Relaxed structures from a DFT study of Ce on Al's site in Al2O3 (R-3c)

They can include metastable forms and reference structures, such as a clean host or a free molecule. Learned potentials proposed many of the starting structures, and made any amorphous part.

A periodic cell (Al31CeO48, net moment 1 μB), relaxed in HSE06:
80
Lattice="-4.7595 -8.2436 0 -9.5189 0 0 -4.7595 -2.7479 -8.6638" pbc="T T T"
Al -9.521 -8.14 -8.461
Al -11.799 -4.172 -8.463
Al -7.225 -4.182 -8.462
Al -14.275 -8.247 -8.428
O -13.451 -9.576 -7.56
O -8.394 -9.238 -7.604
O -11.158 -8.39 -7.572
O -15.839 -8.294 -7.56
O -13.536 -6.867 -7.559
O -8.758 -6.699 -7.605
O -10.935 -5.554 -7.606
O -6.186 -5.472 -7.571
O -13.311 -4.604 -7.604
O -8.853 -4.24 -7.605
O -6.838 -2.655 -7.605
O -11.202 -2.627 -7.572
Ce -4.757 -2.744 -7.253
Al -11.887 -6.891 -6.74
Al -7.123 -6.857 -6.74
Al -9.535 -2.748 -6.74
Al -9.515 -5.498 -6.266
Al -16.602 -9.558 -6.218
Al -11.976 -9.606 -6.218
Al -14.247 -5.577 -6.218
O -14.989 -9.727 -5.382
O -10.335 -9.694 -5.357
O -12.637 -8.126 -5.381
O -7.852 -8.104 -5.386
O -15.199 -6.89 -5.381
O -10.433 -6.877 -5.423
O -12.603 -5.638 -5.386
O -7.861 -5.605 -5.423
O -5.473 -4.111 -5.359
O -10.252 -4.015 -5.423
O -8.091 -2.756 -5.386
O -12.739 -2.693 -5.358
Al -9.529 -8.25 -4.584
Al -11.891 -4.112 -4.584
Al -7.126 -4.135 -4.584
Al -14.275 -8.247 -4.549
Al -4.756 -2.75 -4.187
Al -11.893 -6.864 -4.083
Al -7.144 -6.874 -4.083
Al -9.509 -2.756 -4.083
O -8.805 -6.979 -3.262
O -11.154 -5.37 -3.263
O -8.587 -4.142 -3.263
O -3.816 -4.101 -3.273
O -6.395 -2.888 -3.273
O -4.055 -1.259 -3.273
O -11.004 -8.229 -3.21
O -6.208 -8.246 -3.222
O -13.549 -6.987 -3.221
O -6.404 -5.422 -3.21
O -11.135 -2.839 -3.209
O -8.788 -1.259 -3.222
Al -9.515 -5.498 -2.42
Al -4.721 -5.472 -2.439
Al -7.129 -1.418 -2.439
Al -2.415 -1.36 -2.439
Al -9.541 -8.24 -1.96
Al -7.128 -4.15 -1.96
Al -11.877 -4.104 -1.959
Al -14.274 -8.246 -1.921
O -7.836 -2.668 -1.151
O -7.902 -8.369 -1.149
O -10.248 -6.754 -1.097
O -12.807 -5.46 -1.15
O -8.063 -5.505 -1.097
O -10.236 -4.239 -1.097
O -5.475 -4.238 -1.103
O -3.109 -2.632 -1.103
O -5.682 -1.384 -1.104
O -12.669 -8.345 -0.973
O -5.475 -6.81 -0.974
O -10.4 -1.345 -0.972
Al -4.755 -2.751 -0.253
Al -7.223 -6.884 -0.246
Al -11.862 -6.79 -0.245
Al -9.46 -2.822 -0.246

A periodic cell (Al31CeO48, charge -1, net moment 2 μB), relaxed in HSE06:
80
Lattice="-4.7595 -8.2436 0 -9.5189 0 0 -4.7595 -2.7479 -8.6638" pbc="T T T"
Al -14.275 -8.246 -8.427
Al -9.534 -8.154 -8.434
Al -11.8 -4.158 -8.44
Al -7.209 -4.187 -8.436
O -13.458 -9.562 -7.555
O -8.363 -9.215 -7.609
O -15.824 -8.297 -7.555
O -11.19 -8.349 -7.579
O -13.548 -6.878 -7.555
O -8.766 -6.701 -7.594
O -10.93 -5.547 -7.595
O -6.207 -5.52 -7.58
O -13.297 -4.64 -7.611
O -8.849 -4.248 -7.594
O -11.154 -2.622 -7.579
O -6.878 -2.646 -7.606
Ce -4.759 -2.754 -7.307
Al -11.908 -6.872 -6.738
Al -7.127 -6.882 -6.738
Al -9.512 -2.74 -6.738
Al -9.516 -5.499 -6.261
Al -16.617 -9.586 -6.226
Al -11.943 -9.603 -6.226
Al -14.266 -5.544 -6.228
O -14.992 -9.727 -5.374
O -12.636 -8.127 -5.374
O -7.85 -8.11 -5.38
O -15.198 -6.885 -5.374
O -10.435 -6.872 -5.413
O -12.61 -5.637 -5.38
O -7.865 -5.609 -5.414
O -10.248 -4.015 -5.414
O -8.089 -2.75 -5.379
O -10.346 -9.676 -5.321
O -5.486 -4.128 -5.32
O -12.721 -2.694 -5.325
Al -9.528 -8.251 -4.577
Al -11.894 -4.112 -4.577
Al -7.127 -4.133 -4.576
Al -14.275 -8.246 -4.548
Al -4.758 -2.75 -4.223
Al -11.896 -6.866 -4.082
Al -7.14 -6.876 -4.082
Al -9.51 -2.752 -4.082
O -8.802 -6.977 -3.261
O -11.153 -5.373 -3.261
O -8.591 -4.143 -3.262
O -3.817 -4.103 -3.263
O -6.397 -2.886 -3.262
O -4.053 -1.259 -3.264
O -11.005 -8.222 -3.197
O -6.208 -8.247 -3.217
O -13.549 -6.986 -3.217
O -6.409 -5.426 -3.197
O -11.13 -2.842 -3.197
O -8.788 -1.257 -3.218
Al -9.515 -5.499 -2.416
Al -4.724 -5.473 -2.425
Al -7.13 -1.416 -2.426
Al -2.413 -1.361 -2.425
Al -9.54 -8.245 -1.957
Al -11.881 -4.103 -1.956
Al -7.124 -4.148 -1.956
Al -14.274 -8.246 -1.904
O -7.904 -8.366 -1.152
O -12.802 -5.46 -1.152
O -7.838 -2.673 -1.156
O -10.245 -6.753 -1.101
O -8.065 -5.506 -1.1
O -10.234 -4.241 -1.101
O -5.475 -4.238 -1.093
O -3.111 -2.633 -1.093
O -5.679 -1.387 -1.095
O -12.647 -8.347 -0.991
O -5.483 -6.795 -0.988
O -10.41 -1.359 -0.988
Al -7.228 -6.883 -0.234
Al -11.857 -6.788 -0.237
Al -9.458 -2.826 -0.236
Al -4.755 -2.753 -0.243

A periodic cell (Al31CeO48, charge +2, net moment 1 μB), relaxed in DD-RSH-CAM:
80
Lattice="-4.7595 -8.2436 0 -9.5189 0 0 -4.7595 -2.7479 -8.6638" pbc="T T T"
Al -14.317 -8.31 -8.505
Al -9.529 -8.137 -8.471
Al -11.797 -4.202 -8.486
Al -7.254 -4.169 -8.475
O -13.419 -9.575 -7.574
O -8.452 -9.323 -7.595
O -11.146 -8.387 -7.557
O -15.859 -8.315 -7.57
O -8.764 -6.707 -7.608
O -10.936 -5.548 -7.598
O -6.174 -5.478 -7.602
O -13.38 -4.695 -7.643
O -8.845 -4.229 -7.602
O -11.228 -2.641 -7.567
O -6.727 -2.648 -7.605
O -13.484 -6.943 -7.383
Ce -4.717 -2.795 -7.181
Al -7.128 -6.848 -6.756
Al -11.752 -6.89 -6.652
Al -9.542 -2.747 -6.737
Al -9.481 -5.474 -6.261
Al -11.975 -9.589 -6.213
Al -16.58 -9.545 -6.208
Al -14.253 -5.584 -6.144
O -14.979 -9.725 -5.393
O -10.302 -9.714 -5.395
O -12.628 -8.11 -5.384
O -7.846 -8.105 -5.402
O -15.193 -6.897 -5.386
O -10.402 -6.862 -5.399
O -12.588 -5.626 -5.37
O -7.839 -5.598 -5.431
O -5.463 -4.084 -5.389
O -10.241 -4.004 -5.419
O -12.76 -2.712 -5.395
O -8.078 -2.746 -5.404
Al -9.508 -8.247 -4.582
Al -11.872 -4.113 -4.568
Al -7.137 -4.125 -4.578
Al -14.275 -8.252 -4.537
Al -7.14 -6.869 -4.09
Al -9.508 -2.747 -4.093
Al -4.752 -2.746 -4.138
Al -11.895 -6.852 -4.039
O -8.797 -6.984 -3.261
O -8.587 -4.134 -3.27
O -3.813 -4.1 -3.272
O -6.397 -2.885 -3.286
O -4.054 -1.253 -3.28
O -11.005 -8.237 -3.215
O -6.211 -8.237 -3.23
O -13.551 -6.976 -3.213
O -11.155 -5.361 -3.241
O -6.403 -5.407 -3.223
O -11.14 -2.839 -3.214
O -8.789 -1.25 -3.225
Al -9.505 -5.498 -2.461
Al -7.131 -1.427 -2.463
Al -2.42 -1.347 -2.454
Al -4.732 -5.458 -2.436
Al -9.547 -8.243 -1.958
Al -7.133 -4.151 -1.966
Al -11.893 -4.109 -1.951
Al -14.285 -8.209 -1.943
O -7.868 -2.671 -1.154
O -7.91 -8.366 -1.129
O -10.267 -6.761 -1.103
O -12.82 -5.467 -1.128
O -8.084 -5.489 -1.083
O -10.226 -4.235 -1.075
O -5.486 -4.237 -1.102
O -3.106 -2.623 -1.105
O -5.699 -1.394 -1.109
O -5.483 -6.798 -0.97
O -10.436 -1.286 -1
O -12.719 -8.358 -0.927
Al -9.567 -2.716 -0.404
Al -7.212 -6.866 -0.261
Al -11.885 -6.82 -0.255
Al -4.753 -2.757 -0.258

A periodic cell (Al31CeO48, charge +1), relaxed in DD-RSH-CAM:
80
Lattice="-4.7595 -8.2436 0 -9.5189 0 0 -4.7595 -2.7479 -8.6638" pbc="T T T"
Al -9.529 -8.135 -8.473
Al -11.792 -4.168 -8.474
Al -7.225 -4.191 -8.473
Al -14.275 -8.247 -8.415
O -13.423 -9.592 -7.559
O -8.441 -9.306 -7.602
O -11.159 -8.397 -7.565
O -15.866 -8.311 -7.559
O -13.537 -6.835 -7.559
O -8.766 -6.71 -7.601
O -10.941 -5.541 -7.602
O -6.181 -5.472 -7.565
O -13.348 -4.526 -7.602
O -8.839 -4.242 -7.601
O -6.755 -2.662 -7.602
O -11.206 -2.623 -7.565
Ce -4.756 -2.752 -7.173
Al -11.878 -6.885 -6.734
Al -7.133 -6.852 -6.734
Al -9.535 -2.758 -6.733
Al -9.516 -5.498 -6.26
Al -12 -9.586 -6.207
Al -16.572 -9.547 -6.208
Al -14.253 -5.608 -6.207
O -14.979 -9.728 -5.377
O -10.32 -9.707 -5.382
O -12.642 -8.117 -5.378
O -7.855 -8.112 -5.392
O -15.205 -6.897 -5.377
O -10.438 -6.877 -5.42
O -12.608 -5.633 -5.391
O -7.86 -5.61 -5.42
O -5.47 -4.092 -5.382
O -10.249 -4.011 -5.421
O -8.085 -2.755 -5.391
O -12.757 -2.699 -5.382
Al -9.526 -8.24 -4.576
Al -11.885 -4.12 -4.576
Al -7.136 -4.137 -4.576
Al -14.275 -8.247 -4.532
Al -11.894 -6.863 -4.078
Al -7.144 -6.876 -4.078
Al -9.508 -2.755 -4.078
Al -4.756 -2.75 -4.138
O -8.803 -6.984 -3.255
O -11.159 -5.37 -3.256
O -8.584 -4.139 -3.256
O -3.815 -4.104 -3.274
O -6.398 -2.887 -3.274
O -4.054 -1.258 -3.274
O -10.998 -8.236 -3.217
O -6.208 -8.248 -3.215
O -13.55 -6.986 -3.215
O -6.402 -5.412 -3.217
O -11.145 -2.842 -3.216
O -8.787 -1.257 -3.216
Al -9.515 -5.498 -2.414
Al -4.722 -5.471 -2.441
Al -7.129 -1.419 -2.441
Al -2.416 -1.36 -2.441
Al -9.538 -8.238 -1.953
Al -11.877 -4.109 -1.952
Al -7.132 -4.148 -1.953
Al -14.275 -8.246 -1.917
O -7.895 -8.375 -1.132
O -10.244 -6.754 -1.09
O -12.815 -5.464 -1.132
O -8.066 -5.502 -1.089
O -10.237 -4.243 -1.089
O -5.477 -4.241 -1.102
O -7.836 -2.66 -1.134
O -3.106 -2.632 -1.101
O -5.684 -1.382 -1.101
O -12.674 -8.342 -0.96
O -5.475 -6.816 -0.959
O -10.396 -1.341 -0.958
Al -7.218 -6.877 -0.253
Al -11.858 -6.799 -0.253
Al -9.47 -2.821 -0.253
Al -4.756 -2.751 -0.249

A periodic cell (Al31CeO48, net moment 1 μB), relaxed in DD-RSH-CAM:
80
Lattice="-4.7595 -8.2436 0 -9.5189 0 0 -4.7595 -2.7479 -8.6638" pbc="T T T"
Al -9.517 -8.134 -8.466
Al -11.799 -4.178 -8.467
Al -7.228 -4.176 -8.464
Al -14.276 -8.247 -8.421
O -13.453 -9.578 -7.559
O -8.39 -9.232 -7.616
O -11.156 -8.392 -7.571
O -15.841 -8.293 -7.559
O -13.535 -6.868 -7.558
O -8.759 -6.694 -7.605
O -10.932 -5.553 -7.605
O -6.184 -5.471 -7.569
O -13.313 -4.61 -7.615
O -8.854 -4.24 -7.604
O -11.208 -2.626 -7.569
O -6.841 -2.646 -7.615
Ce -4.75 -2.755 -7.263
Al -11.885 -6.893 -6.74
Al -7.123 -6.854 -6.74
Al -9.539 -2.747 -6.739
Al -9.515 -5.497 -6.266
Al -16.602 -9.555 -6.216
Al -11.977 -9.608 -6.218
Al -14.246 -5.583 -6.216
O -14.989 -9.728 -5.38
O -10.336 -9.691 -5.352
O -12.636 -8.127 -5.381
O -7.851 -8.103 -5.386
O -15.2 -6.891 -5.38
O -10.435 -6.877 -5.422
O -12.603 -5.641 -5.386
O -7.86 -5.607 -5.422
O -5.472 -4.116 -5.352
O -10.251 -4.013 -5.422
O -8.093 -2.756 -5.386
O -12.735 -2.692 -5.348
Al -9.53 -8.249 -4.582
Al -11.89 -4.113 -4.58
Al -7.126 -4.136 -4.582
Al -14.274 -8.248 -4.548
Al -4.755 -2.75 -4.189
Al -11.894 -6.864 -4.084
Al -7.144 -6.876 -4.083
Al -9.508 -2.756 -4.083
O -8.806 -6.979 -3.261
O -11.154 -5.369 -3.262
O -8.585 -4.143 -3.262
O -3.812 -4.101 -3.273
O -6.397 -2.891 -3.274
O -4.058 -1.256 -3.273
O -11.004 -8.229 -3.209
O -6.207 -8.248 -3.221
O -13.55 -6.987 -3.222
O -6.404 -5.421 -3.209
O -11.136 -2.84 -3.206
O -8.788 -1.257 -3.222
Al -9.515 -5.498 -2.416
Al -4.717 -5.469 -2.442
Al -7.129 -1.423 -2.442
Al -2.42 -1.358 -2.441
Al -9.544 -8.239 -1.961
Al -7.127 -4.153 -1.962
Al -11.875 -4.101 -1.961
Al -14.275 -8.246 -1.922
O -7.906 -8.371 -1.153
O -12.808 -5.455 -1.154
O -7.833 -2.67 -1.155
O -10.249 -6.751 -1.096
O -8.065 -5.507 -1.096
O -10.233 -4.24 -1.096
O -5.472 -4.24 -1.102
O -3.107 -2.627 -1.1
O -5.687 -1.384 -1.101
O -12.671 -8.346 -0.972
O -5.473 -6.81 -0.972
O -10.401 -1.343 -0.97
Al -4.754 -2.749 -0.25
Al -7.226 -6.885 -0.247
Al -11.863 -6.787 -0.246
Al -9.459 -2.824 -0.247

A periodic cell (Al31CeO48, charge -1, net moment 2 μB), relaxed in DD-RSH-CAM:
80
Lattice="-4.7595 -8.2436 0 -9.5189 0 0 -4.7595 -2.7479 -8.6638" pbc="T T T"
Al -11.746 -4.153 -8.497
Al -7.218 -4.154 -8.464
Al -14.282 -8.242 -8.405
Al -9.508 -8.205 -8.422
O -13.221 -4.654 -7.806
O -8.377 -9.315 -7.606
O -11.175 -8.367 -7.574
O -15.848 -8.278 -7.557
O -8.745 -6.724 -7.591
O -10.904 -5.556 -7.607
O -6.174 -5.428 -7.557
O -8.84 -4.248 -7.594
O -11.177 -2.631 -7.576
O -6.852 -2.617 -7.645
O -13.466 -9.568 -7.549
O -13.547 -6.87 -7.548
Ce -4.758 -2.916 -7.106
Al -11.903 -6.874 -6.754
Al -7.1 -6.837 -6.731
Al -9.528 -2.74 -6.736
Al -9.518 -5.501 -6.264
Al -16.63 -9.559 -6.221
Al -11.962 -9.597 -6.234
Al -14.24 -5.494 -6.199
O -15.003 -9.718 -5.384
O -12.64 -8.117 -5.383
O -7.857 -8.098 -5.38
O -15.2 -6.864 -5.383
O -10.437 -6.87 -5.416
O -12.592 -5.629 -5.391
O -7.875 -5.608 -5.411
O -10.257 -4.008 -5.419
O -8.104 -2.743 -5.388
O -10.358 -9.664 -5.312
O -12.721 -2.666 -5.278
O -5.555 -4.123 -5.188
Al -14.281 -8.233 -4.562
Al -9.534 -8.243 -4.573
Al -11.897 -4.106 -4.567
Al -7.185 -4.127 -4.541
Al -11.894 -6.865 -4.09
Al -7.147 -6.87 -4.08
Al -4.786 -2.753 -4.142
Al -9.526 -2.741 -4.09
O -8.811 -6.977 -3.256
O -11.157 -5.372 -3.256
O -8.608 -4.148 -3.278
O -4.058 -1.253 -3.252
O -11 -8.221 -3.203
O -6.213 -8.243 -3.233
O -13.551 -6.978 -3.233
O -6.431 -5.437 -3.167
O -3.81 -4.108 -3.238
O -6.41 -2.877 -3.241
O -11.134 -2.846 -3.195
O -8.799 -1.246 -3.241
Al -9.519 -5.499 -2.407
Al -4.731 -5.486 -2.409
Al -7.146 -1.414 -2.442
Al -2.407 -1.356 -2.433
Al -9.542 -8.241 -1.958
Al -7.109 -4.163 -1.954
Al -14.27 -8.244 -1.92
Al -11.884 -4.11 -1.948
O -7.904 -8.364 -1.16
O -7.832 -2.698 -1.241
O -10.248 -6.752 -1.089
O -12.799 -5.471 -1.137
O -8.072 -5.506 -1.093
O -5.463 -4.256 -1.081
O -10.236 -4.241 -1.096
O -3.1 -2.631 -1.084
O -5.658 -1.396 -1.098
O -12.627 -8.352 -1.041
O -5.473 -6.789 -1.021
O -10.415 -1.35 -1.018
Al -7.205 -6.876 -0.253
Al -9.426 -2.818 -0.296
Al -11.869 -6.809 -0.237
Al -4.737 -2.781 -0.235

A periodic cell (Al31CeO48, charge -1, net moment 2 μB), relaxed in HSE06:
80
Lattice="-4.7595 -8.2436 0 -9.5189 0 0 -4.7595 -2.7479 -8.6638" pbc="T T T"
Al -11.741 -4.153 -8.492
Al -7.219 -4.164 -8.46
Al -14.279 -8.241 -8.416
Al -9.52 -8.203 -8.417
O -13.217 -4.648 -7.776
O -13.461 -9.566 -7.552
O -8.381 -9.306 -7.599
O -11.184 -8.36 -7.576
O -15.845 -8.286 -7.558
O -8.748 -6.727 -7.593
O -10.909 -5.559 -7.608
O -6.189 -5.446 -7.569
O -8.845 -4.248 -7.597
O -11.172 -2.631 -7.579
O -6.858 -2.637 -7.621
O -13.558 -6.865 -7.547
Ce -4.757 -2.881 -7.139
Al -11.912 -6.867 -6.751
Al -7.106 -6.845 -6.736
Al -9.521 -2.74 -6.736
Al -9.518 -5.501 -6.265
Al -16.625 -9.562 -6.224
Al -11.949 -9.599 -6.233
Al -14.254 -5.489 -6.203
O -15.003 -9.718 -5.383
O -12.639 -8.119 -5.382
O -7.856 -8.1 -5.382
O -15.2 -6.862 -5.383
O -10.436 -6.87 -5.417
O -12.596 -5.624 -5.39
O -7.873 -5.605 -5.415
O -10.255 -4.011 -5.421
O -8.101 -2.743 -5.383
O -10.357 -9.668 -5.307
O -12.721 -2.671 -5.292
O -5.543 -4.119 -5.206
Al -14.279 -8.234 -4.56
Al -9.531 -8.245 -4.575
Al -11.897 -4.106 -4.57
Al -7.179 -4.124 -4.546
Al -4.784 -2.748 -4.156
Al -11.894 -6.865 -4.09
Al -7.145 -6.869 -4.082
Al -9.524 -2.742 -4.088
O -8.805 -6.975 -3.256
O -11.157 -5.373 -3.257
O -8.609 -4.147 -3.274
O -4.051 -1.255 -3.255
O -11.001 -8.221 -3.205
O -6.212 -8.242 -3.231
O -13.55 -6.978 -3.231
O -6.426 -5.437 -3.172
O -3.816 -4.105 -3.243
O -6.406 -2.875 -3.24
O -11.133 -2.843 -3.198
O -8.798 -1.249 -3.237
Al -9.519 -5.5 -2.409
Al -4.732 -5.485 -2.41
Al -7.144 -1.41 -2.44
Al -2.403 -1.358 -2.429
Al -9.537 -8.242 -1.959
Al -7.111 -4.161 -1.953
Al -14.269 -8.244 -1.918
Al -11.886 -4.11 -1.95
O -7.901 -8.363 -1.154
O -7.835 -2.693 -1.227
O -10.249 -6.756 -1.093
O -12.799 -5.473 -1.137
O -8.07 -5.505 -1.092
O -5.468 -4.256 -1.082
O -10.24 -4.242 -1.099
O -3.103 -2.637 -1.089
O -5.652 -1.396 -1.101
O -12.627 -8.348 -1.037
O -5.478 -6.797 -1.009
O -10.412 -1.354 -1.012
Al -9.431 -2.821 -0.283
Al -7.21 -6.881 -0.24
Al -11.868 -6.806 -0.238
Al -4.738 -2.782 -0.24
